Relaxed structures: TiSi3C4

The amount of P in TiSi3C4 was varied, by putting it in place of one C atom (site 4 of 8) in cells of 64 and 16 atoms. In each cell the atoms and the lattice relaxed.

TiSi3C4 (P3m1), relaxed in r2SCAN (our DFT code):
{"group": "P3m1", "cell": {"a": 3.127, "c": 20.765}, "sites": [["C", "1a", 0, 0, 0.0046], ["C", "1a", 0, 0, 0.2466], ["C", "1a", 0, 0, 0.4875], ["C", "1a", 0, 0, 0.763], ["C", "1b", "1/3", "2/3", 0.1253], ["C", "1b", "1/3", "2/3", 0.6252], ["C", "1c", "2/3", "1/3", 0.367], ["C", "1c", "2/3", "1/3", 0.8833], ["Si", "1a", 0, 0, 0.0959], ["Si", "1a", 0, 0, 0.3379], ["Si", "1a", 0, 0, 0.8535], ["Si", "1b", "1/3", "2/3", 0.2169], ["Si", "1c", "2/3", "1/3", 0.4591], ["Si", "1c", "2/3", "1/3", 0.9749], ["Ti", "1a", 0, 0, 0.5878], ["Ti", "1b", "1/3", "2/3", 0.7234]]}

TiSi3C4 (P3m1), relaxed in vdW-DF3-opt1 (Quantum ESPRESSO):
{"group": "P3m1", "cell": {"a": 3.133, "c": 20.798}, "sites": [["C", "1a", 0, 0, 0.0043], ["C", "1a", 0, 0, 0.2469], ["C", "1a", 0, 0, 0.4885], ["C", "1a", 0, 0, 0.762], ["C", "1b", "1/3", "2/3", 0.1253], ["C", "1b", "1/3", "2/3", 0.6251], ["C", "1c", "2/3", "1/3", 0.3676], ["C", "1c", "2/3", "1/3", 0.8827], ["Si", "1a", 0, 0, 0.0958], ["Si", "1a", 0, 0, 0.3385], ["Si", "1a", 0, 0, 0.8528], ["Si", "1b", "1/3", "2/3", 0.2171], ["Si", "1c", "2/3", "1/3", 0.4601], ["Si", "1c", "2/3", "1/3", 0.9744], ["Ti", "1a", 0, 0, 0.5881], ["Ti", "1b", "1/3", "2/3", 0.7227]]}

P substituting for C (site 4 of 8) in TiSi3C4 (P3m1), 3.12% P, relaxed in r2SCAN (our DFT code):
{"group": "P3m1", "cell": {"a": 6.293, "c": 20.883}, "sites": [["C", "1a", 0, 0, 0.2471], ["C", "1a", 0, 0, 0.4873], ["C", "1a", 0, 0, 0.7624], ["C", "1b", "1/3", "2/3", 0.3676], ["C", "1b", "1/3", "2/3", 0.8815], ["C", "1c", "2/3", "1/3", 0.126], ["C", "1c", "2/3", "1/3", 0.6242], ["C", "3d", 0, 0.5, 0.4871], ["C", "3d", 0.0003, 0.5001, 0.7606], ["C", "3d", 0.0009, 0.5005, 0.0045], ["C", "3d", 0.1665, 0.333, 0.6246], ["C", "3d", 0.1694, 0.3388, 0.1282], ["C", "3d", 0.333, 0.1665, 0.3677], ["C", "3d", 0.3376, 0.1688, 0.8805], ["C", "3d", 0.5005, 0.001, 0.2485], ["P", "1a", 0, 0, 0.007], ["Si", "1a", 0, 0, 0.1109], ["Si", "1a", 0, 0, 0.34], ["Si", "1a", 0, 0, 0.851], ["Si", "1b", "1/3", "2/3", 0.4604], ["Si", "1b", "1/3", "2/3", 0.9722], ["Si", "1c", "2/3", "1/3", 0.2189], ["Si", "3d", 0.0013, 0.5006, 0.8488], ["Si", "3d", 0.1688, 0.3375, 0.2203], ["Si", "3d", 0.3332, 0.1666, 0.4604], ["Si", "3d", 0.3667, 0.1834, 0.9694], ["Si", "3d", 0.5002, 0.0005, 0.3404], ["Si", "3d", 0.5005, 0.0009, 0.097], ["Ti", "1a", 0, 0, 0.5881], ["Ti", "1c", "2/3", "1/3", 0.721], ["Ti", "3d", 0.0005, 0.5003, 0.588], ["Ti", "3d", 0.166, 0.3321, 0.7215]]}

P substituting for C (site 4 of 8) in TiSi3C4 (P3m1), 3.12% P, relaxed in PBEsol (our DFT code):
{"group": "P3m1", "cell": {"a": 6.282, "c": 20.832}, "sites": [["C", "1a", 0, 0, 0.2472], ["C", "1a", 0, 0, 0.4878], ["C", "1a", 0, 0, 0.7617], ["C", "1b", "1/3", "2/3", 0.368], ["C", "1b", "1/3", "2/3", 0.8811], ["C", "1c", "2/3", "1/3", 0.1261], ["C", "1c", "2/3", "1/3", 0.6238], ["C", "3d", 0.0001, 0.5, 0.4876], ["C", "3d", 0.0003, 0.5001, 0.7597], ["C", "3d", 0.0014, 0.5007, 0.0045], ["C", "3d", 0.1665, 0.3331, 0.6243], ["C", "3d", 0.1697, 0.3394, 0.1284], ["C", "3d", 0.3329, 0.1665, 0.3682], ["C", "3d", 0.3375, 0.1688, 0.88], ["C", "3d", 0.5006, 0.0012, 0.2488], ["P", "1a", 0, 0, 0.0072], ["Si", "1a", 0, 0, 0.1116], ["Si", "1a", 0, 0, 0.3404], ["Si", "1a", 0, 0, 0.8507], ["Si", "1b", "1/3", "2/3", 0.4609], ["Si", "1b", "1/3", "2/3", 0.972], ["Si", "1c", "2/3", "1/3", 0.2191], ["Si", "3d", 0.0014, 0.5007, 0.8484], ["Si", "3d", 0.1689, 0.3378, 0.2206], ["Si", "3d", 0.3331, 0.1666, 0.461], ["Si", "3d", 0.3672, 0.1836, 0.9691], ["Si", "3d", 0.5002, 0.0005, 0.3409], ["Si", "3d", 0.5004, 0.0009, 0.097], ["Ti", "1a", 0, 0, 0.5881], ["Ti", "1c", "2/3", "1/3", 0.7203], ["Ti", "3d", 0.0005, 0.5003, 0.588], ["Ti", "3d", 0.166, 0.3319, 0.7208]]}

P substituting for C (site 4 of 8) in TiSi3C4 (P3m1), 3.12% P, relaxed in vdW-DF3-opt1 (Quantum ESPRESSO):
{"group": "P3m1", "cell": {"a": 6.306, "c": 20.912}, "sites": [["C", "1a", 0, 0, 0.2474], ["C", "1a", 0, 0, 0.4882], ["C", "1a", 0, 0, 0.7614], ["C", "1b", "1/3", "2/3", 0.3683], ["C", "1b", "1/3", "2/3", 0.8809], ["C", "1c", "2/3", "1/3", 0.1261], ["C", "1c", "2/3", "1/3", 0.6238], ["C", "3d", 0.0001, 0.5, 0.4881], ["C", "3d", 0.0003, 0.5001, 0.7594], ["C", "3d", 0.0012, 0.5006, 0.0043], ["C", "3d", 0.1665, 0.333, 0.6244], ["C", "3d", 0.1696, 0.3392, 0.1283], ["C", "3d", 0.333, 0.1665, 0.3684], ["C", "3d", 0.3376, 0.1688, 0.8798], ["C", "3d", 0.5006, 0.0011, 0.2489], ["P", "1a", 0, 0, 0.0069], ["Si", "1a", 0, 0, 0.1111], ["Si", "1a", 0, 0, 0.3406], ["Si", "1a", 0, 0, 0.8503], ["Si", "1b", "1/3", "2/3", 0.4613], ["Si", "1b", "1/3", "2/3", 0.9718], ["Si", "1c", "2/3", "1/3", 0.2192], ["Si", "3d", 0.0014, 0.5007, 0.848], ["Si", "3d", 0.1688, 0.3377, 0.2206], ["Si", "3d", 0.3331, 0.1666, 0.4614], ["Si", "3d", 0.3668, 0.1834, 0.9689], ["Si", "3d", 0.5002, 0.0005, 0.341], ["Si", "3d", 0.5004, 0.0009, 0.0968], ["Ti", "1a", 0, 0, 0.5884], ["Ti", "1c", "2/3", "1/3", 0.7202], ["Ti", "3d", 0.0006, 0.5003, 0.5883], ["Ti", "3d", 0.166, 0.3319, 0.7207]]}

P substituting for C (site 4 of 8) in TiSi3C4 (P3m1), 12.5% P, spin-polarized, relaxed in r2SCAN (our DFT code):
16
Lattice="3.1761 0 0 -1.588 2.7505 0 0 0 21.5748" pbc="T T T"
P 0 0 0.177
Si 0 0 2.481
C 0 1.834 3.022
Si 0 1.834 4.972
C 0 0 5.544
Si 0 0 7.487
C 1.588 0.917 8.037
Si 1.588 0.917 9.988
C 0 0 10.525
Ti 0 0 12.649
C 0 1.834 13.393
Ti 0 1.834 15.407
C 0 0 16.223
Si 0 0 18.056
C 1.588 0.917 18.717
Si 1.588 0.917 20.571

P substituting for C (site 4 of 8) in TiSi3C4 (P3m1), 12.5% P, spin-polarized, relaxed in PBEsol (our DFT code):
16
Lattice="3.1676 0 0 -1.5838 2.7432 0 0 0 21.5328" pbc="T T T"
P 0 0 0.185
Si 0 0 2.487
C 0 1.829 3.026
Si 0 1.829 4.973
C 0 0 5.544
Si 0 0 7.485
C 1.584 0.914 8.033
Si 1.584 0.914 9.981
C 0 0 10.515
Ti 0 0 12.622
C 0 1.829 13.355
Ti 0 1.829 15.36
C 0 0 16.168
Si 0 0 18.007
C 1.584 0.914 18.663
Si 1.584 0.914 20.518
